WReO6 (Amm2)

This crystal was modelled from WMoO6 (Amm2; itself made from MoO3 by substitution) by replacing Mo by Re.

The geometry is from rev-vdW-DF2 (VASP, 520 eV cutoff) under symmetry constraints. Single-point runs followed with r2SCAN+rVV10 (VASP).

Computing times, on virtual CPUs of a shared Intel Xeon server
Method | k-points | One run
rev-vdW-DF2 (VASP) | 9×9×9 | 79 s on 6 CPUs
r2SCAN+rVV10 (VASP) | 9×9×9 | 8.8 min on 1 CPU
One run is the wall time to compute the 8-atom cell from scratch, at fixed geometry with those k-points, plus any analysis of its bands, orbitals and charges, which differs between methods.

The density of states is a broadened average over interpolated bands, and can be 20% or more from the value at the Fermi level itself.

data_WReO6
_symmetry_space_group_name_H-M 'Amm2'
_symmetry_Int_Tables_number 38
_cell_length_a 3.768
_cell_length_b 3.786
_cell_length_c 14.098
_cell_angle_alpha 90
_cell_angle_beta 90
_cell_angle_gamma 90
loop_
_atom_site_label
_atom_site_fract_x
_atom_site_fract_y
_atom_site_fract_z
O1 0.5 0 0.9374
O2 0 0 0.0659
O3 0.5 0 0.5883
O4 0 0 0.4152
O5 0.5 0 0.221
O6 0 0 0.7749
Re1 0.5 0 0.1008
W1 0 0 0.8965

Method | Formation energy (eV/atom) | Volume per atom (Å³) | Density of states at E_F (states/eV per atom)
rev-vdW-DF2 | −1.878 | 12.57 | 0.33
r2SCAN+rVV10 | n/a | n/a | 0.25

It has no band gap in rev-vdW-DF2, and the states at the Fermi level are mainly Re d and O p.